Computed properties of CaRuN3 (Cmcm)

CaRuN3 was derived from CaFeN3 (Cmcm) by replacing Fe by Ru.

Structure relaxed by r2SCAN in the program VASP. Also run on that structure: the hybrid HSE06 (VASP) and RPA@r2SCAN (VASP). Relaxed separately: PBEsol (GPAW).

Computing times, on virtual CPUs of a shared Intel Xeon server
Method | k-points | One run
r2SCAN (VASP) | 9×9×6 | not given
r2SCAN (GPAW) | 9×9×6 | 13 min on 8 CPUs
PBEsol (GPAW) | 9×9×6 | 4 min on 8 CPUs
OFR2 (VASP) | 9×9×6 | not given
HSE06 (VASP) | 8×8×6 | not given
RPA@r2SCAN (VASP) | n/a | not given
PBEsol+DMFT (w2dynamics) | 10×6×10 | not given
One run is the wall time to compute the 10-atom cell from scratch, at fixed geometry with those k-points, plus any analysis of its bands, orbitals and charges, which differs between methods. HSE06 (VASP) takes its exact exchange from every second k-point along each axis. The RPA's time for a cell covers about twenty starts of its program, on the primitive cell and several k-meshes, which count as one run. DMFT's k-points and times are for primitive cells, which can have fewer atoms, and one run covers its bands and all the iterations of its loop.

A machine-learned potential finds that this structure, once disturbed, distorts and gains at least 31 meV per atom. The RPA's numerical error is about 5 meV per atom in a crystal with a clear gap and 15 in one without, or at times three times that, so it doesn't resolve smaller differences. HSE06 tends to make a metal's bands too wide and its moments too large, so a GGA is often nearer to measurement. The density of states is a broadened average over interpolated bands, and can be 20% or more from the value at the Fermi level itself.

The crystal is orthorhombic (Cmcm). Its primitive cell in fractional coordinates:
a, b, c = 6.274, 6.274, 5.802 Å; α, β, γ = 90°, 90°, 143.28°
N 0 0 0.5
N 0 0 0
N 0.4395 0.8738 0.75
N 0.5605 0.1262 0.25
N 0.8738 0.4395 0.25
N 0.1262 0.5605 0.75
Ca 0.6149 0.3851 0.75
Ca 0.3851 0.6149 0.25
Ru 0.9019 0.0981 0.75
Ru 0.0981 0.9019 0.25

Property | r2SCAN | HSE06 | PBEsol | RPA@r2SCAN
Formation energy (eV/atom) | −0.280 | n/a | −0.252 | 0.044
Volume per atom (Å³) | 13.65 | n/a | 13.35 | n/a
Density of states at E_F (states/eV per atom) | 0.43 | 0.32 | 0.44 | n/a

It has no band gap in r2SCAN, and the states at the Fermi level are mainly Ru d and N p. It has none in HSE06 either. In GPAW, r2SCAN gives a formation energy of −0.239 eV/atom. Dynamical mean-field theory (PBEsol+DMFT in w2dynamics; U = 4.8 eV and J = 0.62 eV on Ru d; a static U of 6 eV on N p) describes the paramagnet at 600 K. Such results depend on U and J, and some true Mott insulators stay metals. The paramagnet is a Fermi liquid. It has a mass enhancement of 1.1 and no large unscreened d moment.

At 0 K, the machine-learned potential PET-OMat-S finds it unstable, with imaginary vibration at the zone centre (down to 128i cm⁻¹).